Relaxed structures: Mg4S3Te

The amount of Cl in Mg4S3Te was varied, by putting it in place of one S atom (site 3 of 3) in cells of 32 and 16 atoms. In each cell the atoms and the lattice relaxed.

Mg4S3Te (P3m1), relaxed in r2SCAN (VASP):
{"group": "P3m1", "cell": {"a": 4.155, "c": 13.397}, "sites": [["Mg", "1b", "1/3", "2/3", 0.5075], ["Mg", "1b", "1/3", "2/3", 0.9742], ["Mg", "1c", "2/3", "1/3", 0.2733], ["Mg", "1c", "2/3", "1/3", 0.7413], ["S", "1b", "1/3", "2/3", 0.6903], ["S", "1c", "2/3", "1/3", 0.4562], ["S", "1c", "2/3", "1/3", 0.924], ["Te", "1b", "1/3", "2/3", 0.1832]]}

Cl substituting for S (site 3 of 3) in Mg4S3Te (P3m1), 8.33% Cl, relaxed in PBEsol (VASP):
{"group": "P3m1", "cell": {"a": 8.402, "c": 13.223}, "sites": [["Cl", "1a", 0, 0, 0.9186], ["Mg", "1a", 0, 0, 0.2788], ["Mg", "1a", 0, 0, 0.7192], ["Mg", "1b", "1/3", "2/3", 0.5054], ["Mg", "1b", "1/3", "2/3", 0.9754], ["Mg", "3d", 0.0024, 0.5012, 0.7375], ["Mg", "3d", 0.3366, 0.1683, 0.5063], ["Mg", "3d", 0.3512, 0.1756, 0.9733], ["Mg", "3d", 0.5009, 0.0018, 0.2748], ["S", "1a", 0, 0, 0.4647], ["S", "1b", "1/3", "2/3", 0.6916], ["S", "3d", 0.0001, 0.5001, 0.4601], ["S", "3d", 0.0028, 0.5014, 0.9237], ["S", "3d", 0.3347, 0.1674, 0.6936], ["Te", "1b", "1/3", "2/3", 0.1866], ["Te", "3d", 0.3302, 0.1651, 0.1839]]}

Cl substituting for S (site 3 of 3) in Mg4S3Te (P3m1), 16.7% Cl, spin-polarized, relaxed in PBEsol (VASP):
16
Lattice="4.1637 0 0 -2.0818 3.6059 0 0 0 27.4961" pbc="T T T"
Te 0 2.404 2.425
Mg 2.082 1.202 3.616
S 2.082 1.202 6.077
Mg 0 2.404 6.697
S 0 2.404 9.154
Mg 2.082 1.202 9.746
Cl 2.082 1.202 12.183
Mg 0 2.404 13.766
Te 0 2.404 16.659
Mg 2.082 1.202 17.894
S 2.082 1.202 20.348
Mg 0 2.404 20.965
S 0 2.404 23.423
Mg 2.082 1.202 24.039
S 2.082 1.202 26.496
Mg 0 2.404 27.102

Cl substituting for S (site 3 of 3) in Mg4S3Te (P3m1), 16.7% Cl, spin-polarized, relaxed in r2SCAN (VASP):
16
Lattice="4.1552 0 0 -2.0776 3.5985 0 0 0 27.7735" pbc="T T T"
Te 0 2.399 2.445
Mg 2.078 1.2 3.642
S 2.078 1.2 6.104
Mg 0 2.399 6.768
S 0 2.399 9.227
Mg 2.078 1.2 9.859
Cl 2.078 1.2 12.274
Mg 0 2.399 13.967
Te 0 2.399 16.847
Mg 2.078 1.2 18.076
S 2.078 1.2 20.53
Mg 0 2.399 21.185
S 0 2.399 23.642
Mg 2.078 1.2 24.298
S 2.078 1.2 26.755
Mg 0 2.399 27.401
